RuRh2Pd (P4/mmm)

RuRh2Pd was built from RuRh2Pt (P4/mmm) by replacing Pt by Pd.

Method
Our DFT code relaxed the cell in r2SCAN, with our DFT code's soft PAW datasets, plane waves to 500 eV, Gaussian smearing of 0.1 eV. A copy was also relaxed with PBEsol (our DFT code).

Computing times, on virtual CPUs of a shared AMD EPYC server
Method | k-points | One run
r2SCAN (our DFT code) | 15×15×5 | 38 s on 1 CPU
PBEsol (our DFT code) | 15×15×5 | 34 s on 1 CPU
SCAN (VASP) | 15×15×5 | not given
mBEEF (VASP) | 15×15×5 | not given
HSE06 (our DFT code) | 12×12×4 | 53 s on 4 CPUs
HSE12s (our DFT code) | 12×12×4 | 70 s on 4 CPUs
One run is the wall time to compute the 4-atom cell from scratch, at fixed geometry with those k-points, plus any analysis of its bands, orbitals and charges, which differs between methods.

The plasma energy is the unscreened one, from the bands' slopes on the Fermi surface, which was sampled on a fine grid of its own, and not on the k-mesh. It is not the plasmon's energy, which is shifted by transitions between bands. Among metals that have been measured, Drude fits to optical data mostly come within 10% of such values for simple and noble metals. They are up to about 40% lower for transition metals and their compounds, and lower still for strongly correlated ones. The mean over directions is a root mean square. The resistivity is only the part that phonons cause in a perfect, ordered crystal, by the Boltzmann equation with harmonic phonons and no thermal expansion. In tests, half of 74 compounds measured 1.1 to 2 times r2SCAN's value, or 1.2 to 2.1 times PBEsol's, in part from their defects. A quarter measured more, carbides often several times as much, and a few about a third less than was computed. The mean over directions is the inverse of the mean conductivity, and is near a polycrystal's value.

Structure
The crystal is tetragonal (P4/mmm). Its primitive cell in POSCAR format:
RuRh2Pd
1.0
2.6924 0 0
0 2.6924 0
0 0 7.7015
Ru Rh Pd
1 2 1
Direct
0 0 0
0.5 0.5 0.2377
0.5 0.5 0.7623
0 0 0.5

Stability
At 0 K, r2SCAN finds no imaginary vibration in a supercell of 200 atoms. In r2SCAN it is unstable against its elements.

Properties
Property | Method and value
Formation energy (eV/atom) | r2SCAN gives 0.025, PBEsol gives 0.019
Volume per atom (Å³) | r2SCAN gives 13.96, PBEsol gives 13.72
Resistivity from phonons at 300 K (mean over directions), in μΩ cm | r2SCAN gives 9.63, PBEsol gives 8.63
Drude plasma energy (mean over directions), in eV | r2SCAN gives 7.47, PBEsol gives 7.37

It has no band gap in r2SCAN, and the states at the Fermi level are mainly Rh d and Ru d. It has none in HSE06 or HSE12s either.